Crystal record: Tl3H2F (I4/mmm)

This crystal was modelled from K3H2F (I4/mmm) by replacing K by Tl.

Our DFT code relaxed the cell in r2SCAN, with our DFT code's soft PAW datasets, plane waves to 500 eV, Gaussian smearing of 0.1 eV. That geometry also served for G0W0@r2SCAN (VASP).

Computing times, on virtual CPUs of a shared AMD EPYC server
Method | k-points | One run
r2SCAN (our DFT code) | 9×9×9 | 53 s on 1 CPU
r2SCAN (VASP) | 9×9×9 | not given
TPSS (VASP) | 9×9×9 | not given
MVS (VASP) | 9×9×9 | not given
DD-r2SCANH (our DFT code) | 5×5×5 | 53 s on 2 CPUs
HSE06 (our DFT code) | 9×9×9 | 61 s on 8 CPUs
G0W0@r2SCAN (VASP) | 4×4×4 | not given
evGW0@r2SCAN (VASP) | 4×4×4 | not given
One run is the wall time to compute the 6-atom cell from scratch, at fixed geometry with those k-points, plus any analysis of its bands, orbitals and charges, which differs between methods. One run of DD-r2SCANH (our DFT code) leaves out the run for its permittivity.

An atom moved by 0.8 Å as the cell relaxed, so its bonds may not be those that it was built with. The cell's proportions changed by 23% as it relaxed. A machine-learned potential finds that this structure, once disturbed, distorts and gains at least 56 meV per atom. The G0W0@r2SCAN gap is rough, as its basis and k-mesh aren't fully converged. Spin-orbit coupling is left out of the properties listed below, though the crystal holds Tl.

The crystal is tetragonal (I4/mmm). Its primitive cell in POSCAR format:
Tl3H2F
1.0
0 -3.6951 0
-3.6951 0 0
1.8476 -1.8476 -9.7601
H F Tl
2 1 3
Direct
0.2125 0.7875 0.575
0.7875 0.2125 0.425
0.5 0.5 0
0 0 0
0.3251 0.6749 0.3498
0.6749 0.3251 0.6502

At 0 K, r2SCAN finds it unstable, with imaginary vibration at the zone centre (down to 440i cm⁻¹).

Property | Method and value
Band gap (eV) | r2SCAN gives 0.41, G0W0@r2SCAN gives 1.04
Formation energy (eV/atom) | r2SCAN gives −0.325
Volume per atom (Å³) | r2SCAN gives 22.21
Harmonic-mean electron mass (m_e) | r2SCAN gives 0.355

In r2SCAN the gap is indirect; the valence edge is mainly H s; the conduction edge is mainly Tl p. The self-consistent evGW0@r2SCAN in the program VASP gives a band gap of 1.03 eV. The hybrid HSE06 in our DFT code disagrees on the volume per atom, giving 25.08 Å³. Local-orbital vdW-DF in the program SIESTA disagrees on the volume per atom, giving 24.73 Å³.